MnFePtNi5 (P4/mmm)

The starting structure is that of Ni3Fe (Pm-3m), with 1/2 of the Fe replaced by Mn and 1/6 of the Ni replaced by Pt in one ordered arrangement.

How was it computed?
PBEsol: plane-wave DFT (VASP), gave the structure
MACE-MPA-0: machine-learned potential, relaxed for itself

Computing times, on virtual CPUs of a shared server
Method | k-points | One run
PBEsol (VASP) | 11×11×6 | 3.2 min on 4 CPUs
MACE-MPA-0 | n/a | under 1 s on 1 CPU
One run is the wall time to compute the 8-atom cell from scratch, at fixed geometry with those k-points, plus any analysis of its bands, orbitals and charges, which differs between methods.

The density of states is a broadened average over interpolated bands, and can be 20% or more from the value at the Fermi level itself. The formation energy's elemental references include antiferromagnetic fcc Mn. Bulk MnFePtNi5 was computed with parallel spins. At its relaxed geometry under PBEsol, one antiparallel start ends about 25 meV per magnetic atom higher, and no other order was tried.

Where are the atoms?
The crystal is tetragonal, P4/mmm (No. 123), with a = 3.587 Å, c = 7.103 Å. Its sites are Mn 1a (0, 0, 0); Fe 1b (0, 0, 1/2); Ni 4i (0, 1/2, 0.243), 1c (1/2, 1/2, 0); Pt 1d (1/2, 1/2, 1/2).

What does the calculation predict?
Formation energy (eV/atom): PBEsol gives −0.117, MACE-MPA-0 gives −0.145
Bulk modulus (GPa): MACE-MPA-0 gives 199
Density of states within 0.4 eV of E_F (states/eV per atom): PBEsol gives 0.93

What is known of its stability?
At 0 K, MACE-MPA-0 finds no imaginary vibration in a supercell of 32 atoms.